Relaxed structures: La2Cu2O5

In La2Cu2O5, one La atom in 8 was replaced by Nd, Gd or Lu. All runs used one cell of 36 atoms, in which the atoms and the lattice relaxed.

La2Cu2O5 (Pbam), relaxed in PBEsol:
{"group": "Pbam", "cell": {"a": 5.381, "b": 10.408, "c": 3.871}, "sites": [["Cu", "4h", 0.2018, 0.3952, 0.5], ["La", "4g", 0.1945, 0.1378, 0], ["O", "2b", 0, 0, 0.5], ["O", "4g", 0.209, 0.396, 0], ["O", "4h", 0.0773, 0.7156, 0.5]]}

La2Cu2O5 (Pbam), relaxed in HSE12s:
{"group": "Pbam", "cell": {"a": 5.504, "b": 10.406, "c": 3.873}, "sites": [["Cu", "4h", 0.2109, 0.3947, 0.5], ["La", "4g", 0.1902, 0.1393, 0], ["O", "2b", 0, 0, 0.5], ["O", "4g", 0.2194, 0.3961, 0], ["O", "4h", 0.0788, 0.7042, 0.5]]}

La2Cu2O5 (Pbam), relaxed in HSE06:
{"group": "Pbam", "cell": {"a": 5.498, "b": 10.458, "c": 3.887}, "sites": [["Cu", "4h", 0.2095, 0.395, 0.5], ["La", "4g", 0.1919, 0.1385, 0], ["O", "2b", 0, 0, 0.5], ["O", "4g", 0.2184, 0.3959, 0], ["O", "4h", 0.0796, 0.7048, 0.5]]}

Gd substituting for La in La2Cu2O5 (Pbam), 1 in 8, spin-polarized, relaxed in PBEsol (doubtful: the result may have an error that comes from the set-up or the analysis):
36
Lattice="-5.4317 0.0056 -3.8385 5.4317 -0.0056 -3.8385 0.0102 -10.3511 0" pbc="T T T"
O 2.248 -8.225 -5.977
O 0.01 -10.336 -5.88
Cu 1.1 -6.269 -5.753
Cu -1.083 -4.1 -5.751
O 0.421 -2.934 -5.792
Cu 1.64 -1.039 -5.772
Cu -1.62 -9.283 -5.733
O -0.421 -7.408 -5.748
O -2.712 -5.18 -5.711
O -2.307 -2.227 -5.746
O -1.324 -9.339 -3.839
O 3.78 -9.173 -3.839
Gd -4.586 -8.909 -3.839
La 1.123 -8.887 -3.839
La -1.787 -6.734 -3.839
La 3.84 -6.528 -3.839
O 1.289 -6.299 -3.839
O -4.386 -6.234 -3.839
O -1.064 -4.109 -3.839
O 4.228 -4.08 -3.839
La -3.683 -3.711 -3.839
La 1.644 -3.741 -3.839
La 4.42 -1.483 -3.839
La -1.018 -1.41 -3.839
O -3.792 -0.985 -3.839
O 1.527 -1.044 -3.839
O -2.712 -5.18 -1.966
Cu -1.62 -9.283 -1.944
O -0.421 -7.408 -1.929
Cu 1.1 -6.269 -1.924
Cu -1.083 -4.1 -1.926
O 0.421 -2.934 -1.885
O -2.307 -2.227 -1.931
Cu 1.64 -1.039 -1.906
O 0.01 -10.336 -1.797
O 2.248 -8.225 -1.7

Gd substituting for La in La2Cu2O5 (Pbam), 1 in 8, spin-polarized, relaxed in r2SCAN (doubtful):
36
Lattice="-5.4987 0.0021 -3.859 5.4987 -0.0021 -3.859 0.0035 -10.4506 0" pbc="T T T"
O 2.281 -8.327 -6.024
O 0.008 -10.442 -5.92
Cu -1.629 -9.361 -5.76
O -0.42 -7.458 -5.779
Cu 1.126 -6.342 -5.785
Cu -1.12 -4.128 -5.783
O 0.411 -2.991 -5.839
O -2.351 -2.216 -5.773
Cu 1.64 -1.057 -5.806
O -2.748 -5.234 -5.734
O -1.303 -9.435 -3.859
O 3.827 -9.271 -3.859
Gd -4.646 -9.014 -3.859
La 1.144 -8.971 -3.859
La -1.813 -6.804 -3.859
La 3.897 -6.581 -3.859
O 1.33 -6.368 -3.859
O -4.439 -6.256 -3.859
O -1.085 -4.165 -3.859
O 4.224 -4.118 -3.859
La -3.725 -3.759 -3.859
La 1.642 -3.785 -3.859
La 4.464 -1.5 -3.859
La -1.039 -1.41 -3.859
O 1.523 -1.056 -3.859
O -3.831 -0.951 -3.859
Cu -1.629 -9.361 -1.958
O -2.748 -5.234 -1.984
O -0.42 -7.458 -1.939
Cu 1.126 -6.342 -1.933
Cu -1.12 -4.128 -1.935
O 0.411 -2.991 -1.879
O -2.351 -2.216 -1.945
Cu 1.64 -1.057 -1.912
O 0.008 -10.442 -1.798
O 2.281 -8.327 -1.694

Gd substituting for La in La2Cu2O5 (Pbam), 1 in 8, spin-polarized, relaxed in HSE12s (doubtful):
36
Lattice="-5.5988 -0.0042 -3.8123 5.5988 0.0042 -3.8123 -0.0084 -10.5733 0" pbc="T T T"
O 2.268 -8.511 -6.008
O -0.123 -0.077 -5.978
O 0.468 -3.134 -5.933
O -2.442 -2.227 -5.788
Cu -1.671 -9.444 -5.715
Cu 1.213 -6.441 -5.722
Cu -1.14 -4.162 -5.717
Cu 1.588 -1.104 -5.736
O -0.379 -7.515 -5.621
O -2.678 -5.395 -5.513
O -1.25 -9.531 -3.812
Gd -4.809 -9.216 -3.812
O 3.785 -9.155 -3.812
La 1.132 -8.996 -3.812
La -1.923 -7.038 -3.812
La 4.021 -6.631 -3.812
O 1.529 -6.364 -3.812
O -4.659 -6.182 -3.812
O 4.09 -4.203 -3.812
La -3.621 -3.863 -3.812
O -0.958 -3.944 -3.812
La 1.651 -3.73 -3.812
La 4.649 -1.702 -3.812
La -1.174 -1.35 -3.812
O 1.299 -1.023 -3.812
O -3.712 -0.802 -3.812
O -2.678 -5.395 -2.112
O -0.379 -7.515 -2.004
Cu -1.671 -9.444 -1.91
Cu 1.213 -6.441 -1.902
Cu -1.14 -4.162 -1.908
Cu 1.588 -1.104 -1.889
O -2.442 -2.227 -1.837
O 0.468 -3.134 -1.692
O 2.268 -8.511 -1.616
O -0.123 -0.077 -1.647

Lu substituting for La in La2Cu2O5 (Pbam), 1 in 8, relaxed in PBEsol (doubtful: the result may have an error that comes from the set-up or the analysis):
36
Lattice="-5.4368 -0.0009 -3.8239 5.4368 0.0009 -3.8239 -0.0027 -10.3671 0" pbc="T T T"
O 2.184 -8.31 -6.043
O -0.016 -10.349 -5.891
O 0.414 -2.923 -5.787
Cu 1.639 -1.026 -5.754
Cu -1.637 -9.296 -5.704
O -0.436 -7.41 -5.687
Cu 1.101 -6.285 -5.725
O -2.718 -5.194 -5.672
Cu -1.087 -4.104 -5.727
O -2.322 -2.237 -5.695
O -1.285 -9.374 -3.824
O 3.793 -9.127 -3.824
Lu -4.619 -9.043 -3.824
La 1.116 -8.869 -3.824
La -1.874 -6.8 -3.824
La 3.91 -6.518 -3.824
O 1.368 -6.333 -3.824
O -4.433 -6.182 -3.824
O -1.028 -4.11 -3.824
O 4.19 -4.058 -3.824
La 1.628 -3.771 -3.824
La -3.669 -3.714 -3.824
La 4.389 -1.497 -3.824
La -0.995 -1.409 -3.824
O 1.55 -1.043 -3.824
O -3.771 -0.859 -3.824
O -0.436 -7.41 -1.961
O -2.718 -5.194 -1.976
O -2.322 -2.237 -1.952
Cu -1.637 -9.296 -1.944
Cu 1.101 -6.285 -1.922
Cu -1.087 -4.104 -1.921
O 0.414 -2.923 -1.861
Cu 1.639 -1.026 -1.894
O -0.016 -10.349 -1.757
O 2.184 -8.31 -1.604

Lu substituting for La in La2Cu2O5 (Pbam), 1 in 8, relaxed in r2SCAN (doubtful: the result may have an error that comes from the set-up or the analysis):
36
Lattice="-5.4883 -0.0033 -3.8464 5.4883 0.0033 -3.8464 -0.0074 -10.4702 0" pbc="T T T"
O 2.217 -8.419 -6.087
O -0.018 -10.453 -5.943
Cu 1.132 -6.356 -5.761
Cu -1.127 -4.137 -5.761
O 0.398 -2.979 -5.832
Cu 1.629 -1.043 -5.79
Cu -1.624 -9.374 -5.74
O -0.43 -7.452 -5.707
O -2.749 -5.247 -5.699
O -2.361 -2.233 -5.734
O -1.282 -9.466 -3.846
Lu -4.629 -9.175 -3.846
O 3.831 -9.204 -3.846
La 1.134 -8.952 -3.846
La -1.89 -6.87 -3.846
La 3.967 -6.584 -3.846
O 1.396 -6.408 -3.846
O -4.479 -6.229 -3.846
O -1.046 -4.147 -3.846
O 4.195 -4.096 -3.846
La -3.715 -3.758 -3.846
La 1.618 -3.815 -3.846
La 4.406 -1.519 -3.846
La -1.03 -1.412 -3.846
O 1.539 -1.054 -3.846
O -3.777 -0.863 -3.846
Cu -1.624 -9.374 -1.953
O -0.43 -7.452 -1.986
O -2.749 -5.247 -1.994
O -2.361 -2.233 -1.959
Cu 1.132 -6.356 -1.932
Cu -1.127 -4.137 -1.932
O 0.398 -2.979 -1.861
Cu 1.629 -1.043 -1.903
O -0.018 -10.453 -1.75
O 2.217 -8.419 -1.606

Lu substituting for La in La2Cu2O5 (Pbam), 1 in 8, relaxed in HSE06 (doubtful: the result may have an error that comes from the set-up or the analysis):
36
Lattice="-5.5376 -0.008 -3.8365 5.5376 0.008 -3.8365 -0.0164 -10.5166 0" pbc="T T T"
O 2.214 -8.517 -6.079
O -0.034 -0.004 -5.966
O 0.425 -3.085 -5.873
O -2.368 -2.168 -5.751
Cu 1.615 -1.043 -5.767
Cu -1.632 -9.413 -5.74
Cu 1.164 -6.363 -5.739
Cu -1.153 -4.165 -5.743
O -0.435 -7.408 -5.624
O -2.761 -5.284 -5.626
O -1.299 -9.516 -3.837
Lu -4.681 -9.276 -3.837
O 3.841 -9.156 -3.837
La 1.125 -8.943 -3.837
La -1.976 -6.968 -3.837
La 4.04 -6.606 -3.837
O 1.495 -6.405 -3.837
O -4.558 -6.235 -3.837
O -1.023 -4.092 -3.837
O 4.122 -4.137 -3.837
La -3.663 -3.778 -3.837
La 1.622 -3.803 -3.837
La 4.53 -1.623 -3.837
La -1.059 -1.392 -3.837
O 1.414 -1.038 -3.837
O -3.817 -0.926 -3.837
O -0.435 -7.408 -2.049
O -2.761 -5.284 -2.047
Cu -1.632 -9.413 -1.933
Cu 1.164 -6.363 -1.934
Cu -1.153 -4.165 -1.93
O -2.368 -2.168 -1.922
Cu 1.615 -1.043 -1.906
O 0.425 -3.085 -1.8
O -0.034 -0.004 -1.707
O 2.214 -8.517 -1.594
